Relaxed structures from a DFT study of vanadium (V, which isn't a vacancy) on Zn's site in ZnInGaO4 (R3m)

They can include metastable forms and reference structures, such as a clean host or a free molecule. Learned potentials proposed many of the starting structures, and made any amorphous part.

A periodic cell (Ga9In9O36VZn8, charge +3), relaxed in DD-RSH-CAM:
63
Lattice="-4.966 -8.6013 0 4.966 -8.6013 0 -1.6553 -4.7785 8.5883" pbc="T T T"
Zn -0.016 -11.46 0.019
Zn -3.242 -5.717 0.019
Zn -1.636 -2.936 0.019
O -0.009 -15.557 0.336
O -3.536 -9.426 0.336
O 3.536 -9.416 0.333
O -1.68 -12.416 0.573
O 1.655 -12.424 0.574
O -0.02 -9.541 0.573
O -1.637 -6.693 0.58
O 1.64 -6.682 0.566
O 0.011 -3.839 0.58
O 0.004 -17.206 2.431
O -1.577 -14.374 2.4
O 1.588 -14.378 2.428
O 3.314 -11.389 2.427
O 1.728 -8.65 2.4
Ga -1.648 -12.421 2.524
Ga 1.65 -12.421 2.527
O 0.009 -11.473 2.527
O -3.321 -11.389 2.459
Ga 0.001 -9.564 2.525
O -1.729 -8.632 2.461
Ga -1.665 -6.698 2.528
Ga 1.684 -6.707 2.501
Ga 0.002 -3.811 2.528
O 0.007 -5.738 2.564
Ga -0.006 -15.316 2.71
Ga -3.329 -9.546 2.744
Ga 3.329 -9.54 2.712
O -3.246 -15.329 4.428
O 1.722 -12.462 4.484
O -5.01 -12.412 4.493
O -1.684 -12.449 4.451
O 0.007 -9.52 4.452
O -1.688 -6.658 4.493
O -1.621 -18.123 4.561
O -0.014 -15.34 4.559
O -3.351 -9.534 4.593
In 0.064 -5.77 5.392
In 1.615 -14.356 5.543
In -0.008 -11.464 5.488
In 3.309 -11.424 5.545
In -1.666 -14.334 5.579
In -3.312 -11.481 5.58
In -1.645 -8.593 5.58
In 1.649 -8.592 5.58
In -0.006 -17.199 5.725
O -1.684 -16.229 6.639
O -3.349 -13.399 6.572
O 0.004 -13.363 6.58
O -4.983 -10.548 6.646
O -1.643 -10.519 6.579
O 1.643 -10.524 6.581
O -3.288 -7.612 6.646
O -0.002 -7.601 6.572
O -1.663 -4.773 6.78
Zn -3.27 -13.336 8.545
Zn -0.018 -7.703 8.546
V -1.655 -4.779 8.499
Zn -0.077 -13.325 8.551
Zn -1.655 -10.513 8.563
Zn 1.568 -10.474 8.551

A periodic cell (Ga9In9O36VZn8, charge +2, net moment 1 μB), relaxed in DD-RSH-CAM:
63
Lattice="-4.966 -8.6013 0 4.966 -8.6013 0 -1.6553 -4.7785 8.5883" pbc="T T T"
Zn -3.276 -5.72 0.023
Zn -1.655 -2.912 0.019
V -4.947 -8.633 0.096
O -3.431 -9.471 0.408
O -0.024 -15.451 0.488
O 3.426 -9.444 0.451
O -1.658 -12.418 0.567
O 1.64 -12.417 0.571
O -0.008 -9.555 0.566
O -1.641 -6.688 0.575
O 1.638 -6.68 0.564
O 0.005 -3.831 0.575
O 0.016 -17.231 2.333
O -1.619 -14.35 2.442
O 1.622 -14.351 2.437
O 3.307 -11.425 2.428
O 1.692 -8.628 2.44
Ga -1.649 -12.421 2.524
Ga 1.651 -12.422 2.536
O 0.008 -11.471 2.54
O -3.314 -11.419 2.459
Ga 0.001 -9.562 2.525
O -1.699 -8.621 2.466
Ga -1.659 -6.687 2.534
Ga 1.661 -6.693 2.513
O -0.002 -5.731 2.548
Ga -0.004 -3.818 2.535
Ga -0.002 -15.293 2.594
Ga 3.306 -9.559 2.624
Ga -3.303 -9.561 2.663
O -3.288 -15.309 4.446
O -1.62 -18.147 4.503
O 0.005 -15.336 4.484
O 1.712 -12.455 4.492
O -5.004 -12.415 4.496
O -1.68 -12.433 4.456
O -3.345 -9.538 4.533
O -0.001 -9.528 4.458
O -1.678 -6.663 4.496
In -1.663 -14.34 5.528
In -0.004 -11.463 5.491
In 1.652 -8.593 5.543
In 0.024 -5.747 5.491
In -0.006 -17.199 5.641
In 1.64 -14.345 5.571
In -3.317 -11.474 5.565
In 3.31 -11.456 5.589
In -1.652 -8.592 5.565
O -1.672 -16.234 6.597
O -3.325 -13.388 6.574
O -0.01 -13.374 6.566
O -4.975 -10.524 6.632
O -1.652 -10.513 6.571
O 1.644 -10.509 6.579
O -3.306 -7.628 6.629
O -0.001 -7.624 6.582
O -1.658 -4.777 6.808
Zn -3.261 -13.341 8.548
Zn -1.663 -16.24 8.574
Zn -0.05 -13.34 8.552
Zn -1.658 -10.509 8.555
Zn 1.607 -10.496 8.565
Zn -0.005 -7.703 8.556

A periodic cell (Ga9In9O36VZn8, charge +1, net moment 2 μB), relaxed in DD-RSH-CAM:
63
Lattice="-4.966 -8.6013 0 4.966 -8.6013 0 -1.6553 -4.7785 8.5883" pbc="T T T"
Zn -3.288 -5.717 0.003
Zn -1.659 -2.896 0.004
V 0.001 -17.203 0.119
O -0.007 -15.335 0.53
O -3.346 -9.537 0.534
O 3.344 -9.53 0.531
O -1.654 -12.42 0.569
O 1.643 -12.418 0.568
O -0.004 -9.561 0.569
O -1.651 -6.692 0.569
O 1.651 -6.688 0.563
O 0.004 -3.827 0.569
O 0.003 -17.204 2.333
O -1.643 -14.339 2.487
O 1.643 -14.339 2.472
Ga -1.653 -12.422 2.528
Ga 1.653 -12.423 2.534
O -3.312 -11.458 2.498
O 0.004 -11.471 2.53
O 3.308 -11.456 2.472
Ga 0 -9.56 2.528
O -1.665 -8.605 2.498
O 1.664 -8.61 2.487
Ga -1.654 -6.686 2.533
Ga 1.656 -6.69 2.524
O 0 -5.734 2.523
Ga -0.003 -3.825 2.533
Ga -0.002 -15.273 2.561
Ga -3.295 -9.566 2.564
Ga 3.294 -9.564 2.561
O -1.628 -18.151 4.47
O -3.306 -15.294 4.467
O 0.006 -15.319 4.47
O -4.989 -12.423 4.488
O -1.665 -12.428 4.468
O 1.682 -12.44 4.485
O -3.339 -9.541 4.475
O -0.002 -9.547 4.469
O -1.668 -6.67 4.487
In -1.66 -14.335 5.53
In -3.316 -11.47 5.54
In -0.002 -11.467 5.516
In -1.657 -8.595 5.54
In 1.653 -8.597 5.529
In 0 -5.734 5.538
In -0.003 -17.199 5.587
In 1.653 -14.335 5.565
In 3.308 -11.467 5.565
O -1.666 -16.24 6.585
O -3.319 -13.38 6.583
O -0.006 -13.379 6.578
O -4.971 -10.515 6.601
O -1.662 -10.507 6.572
O 1.652 -10.506 6.578
O -3.31 -7.639 6.603
O -0.003 -7.637 6.584
O -1.657 -4.777 6.715
Zn -1.661 -16.244 8.57
Zn -3.287 -13.368 8.567
Zn -0.031 -13.367 8.566
Zn -1.658 -10.512 8.563
Zn 1.628 -10.493 8.566
Zn 0.001 -7.673 8.568

A periodic cell (Ga9In9O36VZn8, charge +3), relaxed in r2SCAN:
63
Lattice="-4.966 -8.6013 0 4.966 -8.6013 0 -1.6553 -4.7785 8.5883" pbc="T T T"
Zn -0.018 -11.458 0.027
Zn -3.247 -5.714 0.026
Zn -1.641 -2.933 0.026
O -0.013 -15.507 0.344
O 3.491 -9.437 0.341
O -3.493 -9.451 0.35
O -1.678 -12.413 0.558
O 1.648 -12.42 0.56
O -0.022 -9.543 0.559
O -1.632 -6.694 0.563
O 1.641 -6.683 0.553
O 0.014 -3.843 0.563
O 0.005 -17.206 2.385
O -1.58 -14.37 2.385
O 1.594 -14.377 2.413
O -3.317 -11.391 2.444
O 3.316 -11.393 2.413
O -1.725 -8.633 2.445
O 1.723 -8.649 2.384
Ga -1.651 -12.422 2.518
Ga 1.652 -12.422 2.52
O 0.007 -11.472 2.53
Ga 0 -9.561 2.519
Ga -1.66 -6.701 2.519
Ga 1.686 -6.707 2.5
Ga 0.007 -3.812 2.519
O 0.01 -5.74 2.57
Ga -0.005 -15.313 2.692
Ga -3.327 -9.547 2.729
Ga 3.327 -9.541 2.693
O -3.241 -15.333 4.428
O -1.691 -12.455 4.45
O 1.721 -12.462 4.473
O -5.002 -12.399 4.48
O 0.008 -9.511 4.452
O -1.694 -6.67 4.48
O -1.616 -18.117 4.555
O -0.016 -15.348 4.554
O -3.358 -9.53 4.591
In 0.051 -5.763 5.401
In -0.008 -11.464 5.488
In 1.621 -14.354 5.554
In -1.669 -14.336 5.597
In -3.313 -11.481 5.596
In 3.311 -11.43 5.555
In -1.646 -8.593 5.596
In 1.649 -8.589 5.599
In -0.008 -17.199 5.747
O -3.361 -13.402 6.598
O 0.009 -13.36 6.6
O -1.638 -10.522 6.594
O 1.643 -10.532 6.6
O -0.006 -7.589 6.599
O -1.688 -16.227 6.666
O -4.985 -10.556 6.672
O -3.283 -7.606 6.672
O -1.649 -4.782 6.753
V -1.653 -4.78 8.524
Zn -3.276 -13.345 8.55
Zn -0.079 -13.33 8.553
Zn -1.651 -10.517 8.554
Zn 1.572 -10.47 8.553
Zn -0.014 -7.694 8.552
